Relaxed structures: AuMgPt4

In AuMgPt4, a fraction x of the Mg atoms was replaced by Zn. Every composition used one cell of 12 atoms with 2 of these sites, and the atoms and the lattice relaxed.

AuMgPt4 (Pm), relaxed in PBEsol (VASP):
{"group": "Pm", "cell": {"a": 4.804, "b": 4.631, "c": 4.807, "beta": 119.98}, "sites": [["Au", "1b", 0.3331, 0.5, 0.6667], ["Mg", "1b", 0.9998, 0.5, 0], ["Pt", "1a", 0.3402, 0, 0.0036], ["Pt", "1a", 0.6638, 0, 0.6601], ["Pt", "1a", 0.9966, 0, 0.3363], ["Pt", "1b", 0.6663, 0.5, 0.3332]]}

AuZnPt4 (Pm), relaxed in PBEsol (VASP):
{"group": "Pm", "cell": {"a": 4.759, "b": 4.617, "c": 4.763, "beta": 119.96}, "sites": [["Au", "1b", 0.3328, 0.5, 0.6668], ["Pt", "1a", 0.336, 0, 0.0043], ["Pt", "1a", 0.6695, 0, 0.6649], ["Pt", "1a", 0.9963, 0, 0.3309], ["Pt", "1b", 0.6659, 0.5, 0.3331], ["Zn", "1b", 0.9995, 0.5, 0]]}
